Relaxed structures: NbAl3

The crystal structure of NbAl3 was changed from Pm-3m to Pmm2 or I4/mmm. The composition was held, and the atoms and the lattice relaxed within each structure's symmetry.

NbAl3 (Pm-3m), relaxed in r2SCAN (VASP):
{"group": "Pm-3m", "cell": {"a": 3.97}, "sites": [["Al", "3c", 0, 0.5, 0.5], ["Nb", "1a", 0, 0, 0]]}

NbAl3 (Pm-3m), relaxed in WC (ABINIT):
{"group": "Pm-3m", "cell": {"a": 3.973}, "sites": [["Al", "3c", 0, 0.5, 0.5], ["Nb", "1a", 0, 0, 0]]}

NbAl3 (Pmm2), relaxed in r2SCAN (VASP):
{"group": "Pmm2", "cell": {"a": 2.801, "b": 4.693, "c": 4.926}, "sites": [["Al", "1b", 0, 0.5, 0.3363], ["Al", "1c", 0.5, 0, 0.5105], ["Al", "1d", 0.5, 0.5, 0.8333], ["Nb", "1a", 0, 0, 0.016]]}

NbAl3 (Pmm2), relaxed in PBEsol (GPAW):
{"group": "Pmm2", "cell": {"a": 2.801, "b": 4.692, "c": 4.917}, "sites": [["Al", "1b", 0, 0.5, 0.3357], ["Al", "1c", 0.5, 0, 0.51], ["Al", "1d", 0.5, 0.5, 0.8344], ["Nb", "1a", 0, 0, 0.0159]]}

NbAl3 (Pmm2), relaxed in WC (ABINIT):
{"group": "Pmm2", "cell": {"a": 2.806, "b": 4.7, "c": 4.922}, "sites": [["Al", "1b", 0, 0.5, 0.3357], ["Al", "1c", 0.5, 0, 0.51], ["Al", "1d", 0.5, 0.5, 0.8342], ["Nb", "1a", 0, 0, 0.0162]]}

NbAl3 (I4/mmm), relaxed in WC (ABINIT):
{"group": "I4/mmm", "cell": {"a": 3.829, "c": 8.584}, "sites": [["Al", "2b", 0, 0, 0.5], ["Al", "4d", 0, 0.5, 0.25], ["Nb", "2a", 0, 0, 0]]}
